Relaxed structures: Sc4NiPt2Pd

In Sc4NiPt2Pd, every Pd atom was replaced by Co, Cu or Au. Each began in the structure of Sc4NiPt2Pd, and the atoms and the lattice relaxed within its symmetry.

Sc4NiPt2Co (R-3m), relaxed in PBEsol (VASP):
{"group": "R-3m", "cell": {"a": 4.509, "c": 22.09}, "sites": [["Co", "3b", 0, 0, 0.5], ["Ni", "3a", 0, 0, 0], ["Pt", "6c", 0, 0, 0.2499], ["Sc", "6c", 0, 0, 0.1257], ["Sc", "6c", 0, 0, 0.3758]]}

Sc4NiPt2Cu (R-3m), relaxed in PBEsol (VASP):
{"group": "R-3m", "cell": {"a": 4.551, "c": 22.294}, "sites": [["Cu", "3b", 0, 0, 0.5], ["Ni", "3a", 0, 0, 0], ["Pt", "6c", 0, 0, 0.2499], ["Sc", "6c", 0, 0, 0.1236], ["Sc", "6c", 0, 0, 0.3737]]}

Sc4NiPt2Au (R-3m), relaxed in PBEsol (VASP):
{"group": "R-3m", "cell": {"a": 4.598, "c": 22.636}, "sites": [["Au", "3b", 0, 0, 0.5], ["Ni", "3a", 0, 0, 0], ["Pt", "6c", 0, 0, 0.2523], ["Sc", "6c", 0, 0, 0.1209], ["Sc", "6c", 0, 0, 0.3721]]}
